Relaxed structures: NbWS3Se

Biaxial strain was applied to NbWS3Se in the (100) plane. Positive strain is tensile. Indices refer to the conventional cell of the ordered crystal (C2/m). The atoms and the rest of the lattice relaxed, so that the only stress is the imposed one.

NbWS3Se (C2/m), -1.5% biaxial strain in the (100) plane, relaxed in PBE+D3(BJ) (VASP):
{"group": "C2/m", "cell": {"a": 25.026, "b": 3.211, "c": 5.563, "beta": 102.34}, "sites": [["Nb", "4i", 0.1215, 0.5, 0.9477], ["S", "4i", 0.0575, 0, 0.7168], ["S", "4i", 0.0579, 0.5, 0.2271], ["S", "4i", 0.1852, 0.5, 0.3486], ["Se", "4i", 0.1938, 0, 0.8484], ["W", "4i", 0.1217, 0, 0.451]]}

NbWS3Se (C2/m), -0.75% biaxial strain in the (100) plane, relaxed in PBE+D3(BJ) (VASP):
{"group": "C2/m", "cell": {"a": 24.979, "b": 3.235, "c": 5.606, "beta": 102.49}, "sites": [["Nb", "4i", 0.1215, 0.5, 0.9486], ["S", "4i", 0.058, 0, 0.7167], ["S", "4i", 0.0581, 0.5, 0.2277], ["S", "4i", 0.1852, 0.5, 0.3489], ["Se", "4i", 0.1935, 0, 0.8482], ["W", "4i", 0.1217, 0, 0.4501]]}

NbWS3Se (C2/m), +0.75% biaxial strain in the (100) plane, relaxed in PBE+D3(BJ) (VASP):
{"group": "C2/m", "cell": {"a": 24.911, "b": 3.284, "c": 5.691, "beta": 102.79}, "sites": [["Nb", "4i", 0.1215, 0.5, 0.9492], ["S", "4i", 0.0585, 0.5, 0.2284], ["S", "4i", 0.0588, 0, 0.7162], ["S", "4i", 0.1848, 0.5, 0.3492], ["Se", "4i", 0.1928, 0, 0.8475], ["W", "4i", 0.1218, 0, 0.4492]]}

NbWS3Se (C2/m), +1.5% biaxial strain in the (100) plane, relaxed in PBE+D3(BJ) (VASP):
{"group": "C2/m", "cell": {"a": 24.88, "b": 3.308, "c": 5.733, "beta": 102.94}, "sites": [["Nb", "4i", 0.1214, 0.5, 0.9494], ["S", "4i", 0.0587, 0.5, 0.2288], ["S", "4i", 0.0592, 0, 0.7159], ["S", "4i", 0.1847, 0.5, 0.3492], ["Se", "4i", 0.1925, 0, 0.8471], ["W", "4i", 0.1218, 0, 0.4488]]}

NbWS3Se (C2/m), +1.5% biaxial strain in the (100) plane, other dimensions held, relaxed in PBE+D3(BJ) (VASP):
{"group": "C2/m", "cell": {"a": 24.961, "b": 3.308, "c": 5.733, "beta": 102.84}, "sites": [["Nb", "4i", 0.1214, 0.5, 0.9493], ["S", "4i", 0.0589, 0.5, 0.2292], ["S", "4i", 0.0593, 0, 0.7164], ["S", "4i", 0.1844, 0.5, 0.3488], ["Se", "4i", 0.1923, 0, 0.8466], ["W", "4i", 0.1218, 0, 0.449]]}
